Relaxed structures: HfZr3SeTe7

In HfZr3SeTe7, every Hf atom was replaced by Ti or Sn. Each began in the structure of HfZr3SeTe7, and the atoms and the lattice relaxed within its symmetry.

HfZr3SeTe7 (Pm), relaxed in HSE06+D3(BJ):
{"group": "Pm", "cell": {"a": 6.67, "b": 3.863, "c": 12.779, "beta": 90.12}, "sites": [["Hf", "1a", 0.9944, 0, 0.0041], ["Se", "1a", 0.6696, 0, 0.123], ["Te", "1a", 0.3321, 0, 0.8653], ["Te", "1a", 0.3341, 0, 0.3596], ["Te", "1a", 0.6668, 0, 0.6407], ["Te", "1b", 0.1655, 0.5, 0.6396], ["Te", "1b", 0.1666, 0.5, 0.1417], ["Te", "1b", 0.8299, 0.5, 0.3581], ["Te", "1b", 0.8363, 0.5, 0.8625], ["Zr", "1a", 0.9988, 0, 0.4989], ["Zr", "1b", 0.4991, 0.5, 0.5004], ["Zr", "1b", 0.5067, 0.5, 0.0059]]}

TiZr3SeTe7 (Pm), relaxed in rVV10:
{"group": "Pm", "cell": {"a": 6.83, "b": 3.941, "c": 13.308, "beta": 90.16}, "sites": [["Se", "1a", 0.6803, 0, 0.1185], ["Te", "1a", 0.3245, 0, 0.8735], ["Te", "1a", 0.3316, 0, 0.3605], ["Te", "1a", 0.6663, 0, 0.6369], ["Te", "1b", 0.1576, 0.5, 0.1325], ["Te", "1b", 0.1654, 0.5, 0.6355], ["Te", "1b", 0.8292, 0.5, 0.3597], ["Te", "1b", 0.8447, 0.5, 0.8723], ["Ti", "1a", 0.994, 0, 0.005], ["Zr", "1a", 0.9977, 0, 0.4977], ["Zr", "1b", 0.4981, 0.5, 0.4988], ["Zr", "1b", 0.5106, 0.5, 0.0092]]}

TiZr3SeTe7 (Pm), relaxed in HSE06+D3(BJ):
{"group": "Pm", "cell": {"a": 6.589, "b": 3.802, "c": 12.663, "beta": 90.2}, "sites": [["Se", "1a", 0.6819, 0, 0.1236], ["Te", "1a", 0.3239, 0, 0.868], ["Te", "1a", 0.3317, 0, 0.3552], ["Te", "1a", 0.6664, 0, 0.6434], ["Te", "1b", 0.1565, 0.5, 0.1367], ["Te", "1b", 0.1654, 0.5, 0.6415], ["Te", "1b", 0.8284, 0.5, 0.3547], ["Te", "1b", 0.845, 0.5, 0.867], ["Ti", "1a", 0.9949, 0, 0.004], ["Zr", "1a", 0.9976, 0, 0.4981], ["Zr", "1b", 0.4978, 0.5, 0.4995], ["Zr", "1b", 0.5105, 0.5, 0.0084]]}

SnZr3SeTe7 (Pm), relaxed in rVV10:
{"group": "Pm", "cell": {"a": 7.166, "b": 3.995, "c": 13.367, "beta": 90.05}, "sites": [["Se", "1a", 0.6654, 0, 0.128], ["Sn", "1a", 0.0188, 0, 0.988], ["Te", "1a", 0.3231, 0, 0.364], ["Te", "1a", 0.3629, 0, 0.8734], ["Te", "1a", 0.6627, 0, 0.63], ["Te", "1b", 0.1643, 0.5, 0.6317], ["Te", "1b", 0.167, 0.5, 0.1345], ["Te", "1b", 0.8054, 0.5, 0.8658], ["Te", "1b", 0.8236, 0.5, 0.3647], ["Zr", "1a", 0.9939, 0, 0.4983], ["Zr", "1b", 0.4933, 0.5, 0.4972], ["Zr", "1b", 0.5196, 0.5, 0.0243]]}

SnZr3SeTe7 (Pm), relaxed in HSE06+D3(BJ):
{"group": "Pm", "cell": {"a": 6.877, "b": 3.883, "c": 12.731, "beta": 90.53}, "sites": [["Se", "1a", 0.6695, 0, 0.1282], ["Sn", "1a", 0.0109, 0, 0.9928], ["Te", "1a", 0.3242, 0, 0.3596], ["Te", "1a", 0.3521, 0, 0.8683], ["Te", "1a", 0.6655, 0, 0.6372], ["Te", "1b", 0.165, 0.5, 0.1383], ["Te", "1b", 0.1671, 0.5, 0.638], ["Te", "1b", 0.8163, 0.5, 0.8624], ["Te", "1b", 0.8236, 0.5, 0.3602], ["Zr", "1a", 0.9954, 0, 0.4992], ["Zr", "1b", 0.4949, 0.5, 0.4985], ["Zr", "1b", 0.5153, 0.5, 0.0174]]}
